Relaxed structures: Ni4SiGe3

Biaxial strain was applied to Ni4SiGe3 in the (010) plane. Positive strain is tensile. Indices refer to the conventional cell of the ordered crystal (P21/m). The atoms and the rest of the lattice relaxed, so that the only stress is the imposed one.

Ni4SiGe3 (P21/m), -0.8% biaxial strain in the (010) plane, relaxed in LDA (VASP):
{"group": "P2_1/m", "cell": {"a": 5.204, "b": 3.406, "c": 11.208, "beta": 90.14}, "sites": [["Ge", "2e", 0.1884, 0.25, 0.9547], ["Ge", "2e", 0.3119, 0.75, 0.7004], ["Ge", "2e", 0.3124, 0.75, 0.2079], ["Ni", "2e", 0.003, 0.25, 0.6487], ["Ni", "2e", 0.0078, 0.25, 0.1582], ["Ni", "2e", 0.4868, 0.75, 0.4116], ["Ni", "2e", 0.4917, 0.75, 0.9042], ["Si", "2e", 0.1836, 0.25, 0.4582]]}

Ni4SiGe3 (P21/m), +0.8% biaxial strain in the (010) plane, relaxed in LDA (VASP):
{"group": "P2_1/m", "cell": {"a": 5.288, "b": 3.334, "c": 11.389, "beta": 90.14}, "sites": [["Ge", "2e", 0.1896, 0.25, 0.9572], ["Ge", "2e", 0.3107, 0.75, 0.703], ["Ge", "2e", 0.3113, 0.75, 0.2106], ["Ni", "2e", 0.0013, 0.25, 0.6483], ["Ni", "2e", 0.0062, 0.25, 0.158], ["Ni", "2e", 0.4876, 0.75, 0.4115], ["Ni", "2e", 0.4934, 0.75, 0.9041], ["Si", "2e", 0.185, 0.25, 0.4608]]}

Ni4SiGe3 (P21/m), +1.6% biaxial strain in the (010) plane, relaxed in LDA (VASP):
{"group": "P2_1/m", "cell": {"a": 5.33, "b": 3.289, "c": 11.479, "beta": 90.14}, "sites": [["Ge", "2e", 0.1902, 0.25, 0.9585], ["Ge", "2e", 0.31, 0.75, 0.7043], ["Ge", "2e", 0.3108, 0.75, 0.2119], ["Ni", "2e", 0.0003, 0.25, 0.6481], ["Ni", "2e", 0.0056, 0.25, 0.1579], ["Ni", "2e", 0.4879, 0.75, 0.4113], ["Ni", "2e", 0.4941, 0.75, 0.904], ["Si", "2e", 0.1857, 0.25, 0.4622]]}

Ni4SiGe3 (P21/m), +1.6% biaxial strain in the (010) plane, other dimensions held, relaxed in LDA (VASP):
{"group": "P2_1/m", "cell": {"a": 5.33, "b": 3.371, "c": 11.479, "beta": 90.14}, "sites": [["Ge", "2e", 0.1913, 0.25, 0.957], ["Ge", "2e", 0.3092, 0.75, 0.7028], ["Ge", "2e", 0.3095, 0.75, 0.2105], ["Ni", "2e", 0.0003, 0.25, 0.6474], ["Ni", "2e", 0.0053, 0.25, 0.1574], ["Ni", "2e", 0.4886, 0.75, 0.4111], ["Ni", "2e", 0.4944, 0.75, 0.9034], ["Si", "2e", 0.1864, 0.25, 0.4608]]}
